Relaxed structures: RhCoZnSn

Films of RhCoZnSn with (110) faces were cut to different thicknesses. Each has the bulk's composition, and bare surfaces. The in-plane lattice was held at the bulk's, and all atoms relaxed.

The (110) surface of RhCoZnSn (F-43m), 4.3 Å film, spin-polarized, relaxed in PBEsol:
8
Lattice="6.0649 0 0 0 4.2886 0 0 0 15.1443" pbc="T T F"
Sn 1.562 0 6.218
Zn 4.513 0 6.433
Rh 6.006 2.144 6.66
Co 3.081 2.144 6.774
Co 0.049 0 8.37
Rh 2.974 0 8.485
Zn 1.481 2.144 8.712
Sn 4.594 2.144 8.926

The (110) surface of RhCoZnSn (F-43m), 6.4 Å film, spin-polarized, relaxed in PBEsol:
12
Lattice="6.0649 0 0 0 4.2886 0 0 0 17.2886" pbc="T T F"
Sn 1.565 0 6.309
Zn 4.531 0 6.448
Rh 0.007 2.144 6.588
Co 3.006 2.144 6.664
Co 0.066 0 8.644
Rh 2.963 0 8.644
Zn 1.496 2.144 8.644
Sn 4.548 2.144 8.644
Co 3.006 2.144 10.624
Rh 0.007 2.144 10.7
Zn 4.531 0 10.84
Sn 1.565 0 10.979

The (110) surface of RhCoZnSn (F-43m), 8.6 Å film, spin-polarized, relaxed in PBEsol:
16
Lattice="6.0649 0 0 0 4.2886 0 0 0 19.4328" pbc="T T F"
Sn 1.565 0 6.277
Zn 4.542 0 6.424
Rh 0.024 2.144 6.62
Co 2.997 2.144 6.684
Co 0.022 0 8.622
Rh 2.997 0 8.623
Zn 1.501 2.144 8.681
Sn 4.547 2.144 8.676
Sn 1.514 0 10.757
Zn 4.533 0 10.752
Co 3.054 2.144 10.811
Rh 6.03 2.144 10.809
Co 6.03 0 12.748
Rh 3.056 0 12.813
Zn 1.509 2.144 13.008
Sn 4.597 2.144 13.156
